Relaxed structures: Sc2ZrTaN4

A uniaxial stress strained Sc2ZrTaN4 along [001]. Positive strain is tensile. Indices refer to the conventional cell of the ordered crystal (P2/m). The atoms and the rest of the lattice relaxed, so that the only stress is the imposed one.

Sc2ZrTaN4 (P2/m), relaxed in PBEsol (VASP):
{"group": "P2/m", "cell": {"a": 5.445, "b": 3.14, "c": 5.48, "beta": 109.24}, "sites": [["N", "2m", 0.2561, 0, 0.7487], ["N", "2n", 0.2578, 0.5, 0.2544], ["Sc", "1a", 0, 0, 0], ["Sc", "1e", 0.5, 0.5, 0], ["Ta", "1g", 0.5, 0, 0.5], ["Zr", "1f", 0, 0.5, 0.5]]}

Sc2ZrTaN4 (P2/m), +0.75% uniaxial strain along [001], relaxed in r2SCAN (VASP):
{"group": "P2/m", "cell": {"a": 5.477, "b": 3.157, "c": 5.564, "beta": 109.38}, "sites": [["N", "2m", 0.2558, 0, 0.7482], ["N", "2n", 0.2577, 0.5, 0.2548], ["Sc", "1a", 0, 0, 0], ["Sc", "1e", 0.5, 0.5, 0], ["Ta", "1g", 0.5, 0, 0.5], ["Zr", "1f", 0, 0.5, 0.5]]}

Sc2ZrTaN4 (P2/m), +0.75% uniaxial strain along [001], relaxed in PBEsol (VASP):
{"group": "P2/m", "cell": {"a": 5.438, "b": 3.135, "c": 5.521, "beta": 109.34}, "sites": [["N", "2m", 0.2563, 0, 0.7487], ["N", "2n", 0.2576, 0.5, 0.2543], ["Sc", "1a", 0, 0, 0], ["Sc", "1e", 0.5, 0.5, 0], ["Ta", "1g", 0.5, 0, 0.5], ["Zr", "1f", 0, 0.5, 0.5]]}

Sc2ZrTaN4 (P2/m), +1.5% uniaxial strain along [001], relaxed in r2SCAN (VASP):
{"group": "P2/m", "cell": {"a": 5.471, "b": 3.152, "c": 5.606, "beta": 109.5}, "sites": [["N", "2m", 0.2559, 0, 0.7482], ["N", "2n", 0.2574, 0.5, 0.2547], ["Sc", "1a", 0, 0, 0], ["Sc", "1e", 0.5, 0.5, 0], ["Ta", "1g", 0.5, 0, 0.5], ["Zr", "1f", 0, 0.5, 0.5]]}

Sc2ZrTaN4 (P2/m), +1.5% uniaxial strain along [001], relaxed in PBEsol (VASP):
{"group": "P2/m", "cell": {"a": 5.43, "b": 3.13, "c": 5.562, "beta": 109.45}, "sites": [["N", "2m", 0.2565, 0, 0.7488], ["N", "2n", 0.2573, 0.5, 0.2543], ["Sc", "1a", 0, 0, 0], ["Sc", "1e", 0.5, 0.5, 0], ["Ta", "1g", 0.5, 0, 0.5], ["Zr", "1f", 0, 0.5, 0.5]]}

Sc2ZrTaN4 (P2/m), +2.25% uniaxial strain along [001], relaxed in r2SCAN (VASP):
{"group": "P2/m", "cell": {"a": 5.465, "b": 3.148, "c": 5.647, "beta": 109.64}, "sites": [["N", "2m", 0.2561, 0, 0.7483], ["N", "2n", 0.2571, 0.5, 0.2546], ["Sc", "1a", 0, 0, 0], ["Sc", "1e", 0.5, 0.5, 0], ["Ta", "1g", 0.5, 0, 0.5], ["Zr", "1f", 0, 0.5, 0.5]]}

Sc2ZrTaN4 (P2/m), +2.25% uniaxial strain along [001], relaxed in PBEsol (VASP):
{"group": "P2/m", "cell": {"a": 5.423, "b": 3.125, "c": 5.603, "beta": 109.57}, "sites": [["N", "2m", 0.2567, 0, 0.7488], ["N", "2n", 0.257, 0.5, 0.2542], ["Sc", "1a", 0, 0, 0], ["Sc", "1e", 0.5, 0.5, 0], ["Ta", "1g", 0.5, 0, 0.5], ["Zr", "1f", 0, 0.5, 0.5]]}

Sc2ZrTaN4 (P2/m), +2.25% uniaxial strain along [001], other dimensions held, relaxed in r2SCAN (VASP):
{"group": "P2/m", "cell": {"a": 5.498, "b": 3.163, "c": 5.647, "beta": 109.66}, "sites": [["N", "2m", 0.256, 0, 0.7477], ["N", "2n", 0.2575, 0.5, 0.2552], ["Sc", "1a", 0, 0, 0], ["Sc", "1e", 0.5, 0.5, 0], ["Ta", "1g", 0.5, 0, 0.5], ["Zr", "1f", 0, 0.5, 0.5]]}

Sc2ZrTaN4 (P2/m), +2.25% uniaxial strain along [001], other dimensions held, relaxed in PBEsol (VASP):
{"group": "P2/m", "cell": {"a": 5.459, "b": 3.14, "c": 5.603, "beta": 109.64}, "sites": [["N", "2m", 0.2566, 0, 0.7482], ["N", "2n", 0.2574, 0.5, 0.2548], ["Sc", "1a", 0, 0, 0], ["Sc", "1e", 0.5, 0.5, 0], ["Ta", "1g", 0.5, 0, 0.5], ["Zr", "1f", 0, 0.5, 0.5]]}
